Orthorhombic WSnSSe3 from first principles

This crystal was built from WMoSSe3 (Pmn21; itself made from WSe2 by substitution) by replacing Mo by Sn.

Structure relaxed by r2SCAN+rVV10 in our DFT code. Also run on that structure: LDA (GPAW). Relaxed separately: rVV10 (our DFT code).

Computing times, on virtual CPUs of a shared AMD EPYC server
Method | k-points | One run
r2SCAN+rVV10 (our DFT code) | 9×5×2 | 58 s on 2 CPUs
rVV10 (our DFT code) | 9×5×2 | 78 s on 1 CPU
LDA (GPAW) | 9×5×2 | not given
TASK (VASP) | 9×5×2 | not given
HSE06 (VASP) | 5×3×1 | not given
One run is the wall time to compute the 12-atom cell from scratch, at fixed geometry with those k-points, plus any analysis of its bands, orbitals and charges, which differs between methods.

The cell's proportions changed by 27% as it relaxed. The formation energy's elemental references include the S8 molecule. The density of states is a broadened average over interpolated bands, and can be 20% or more from the value at the Fermi level itself.

{"space_group": "Pmn21 (No. 31)", "abc_angstrom": [3.417, 6.554, 12.41], "angles": [90, 90, 90], "sites": [["S", "2a", 0, 0.05, 0.1284], ["Se", "2a", 0, 0.0523, 0.3803], ["Se", "2a", 0, 0.376, 0.8814], ["Se", "2a", 0, 0.3805, 0.614], ["Sn", "2a", 0, 0.4014, 0.2502], ["W", "2a", 0, 0.0893, 0.7457]]}

Property | Method and value
Formation energy (eV/atom) | r2SCAN+rVV10 gives −0.285, rVV10 gives −0.230
Volume per atom (Å³) | r2SCAN+rVV10 gives 23.16, rVV10 gives 24.36
Bulk modulus (GPa) | rVV10 gives 32
Density of states within 0.4 eV of E_F (states/eV per atom) | r2SCAN+rVV10 gives 0.35, rVV10 gives 0.42, LDA gives 0.40
Shear modulus (GPa) | rVV10 gives 14
Highest phonon at Γ (cm⁻¹) | r2SCAN+rVV10 gives 350, rVV10 gives 327

It has no band gap in r2SCAN+rVV10, and the states at the Fermi level are mainly Se p and W d.

At 0 K, r2SCAN+rVV10 finds no imaginary vibration at the zone centre.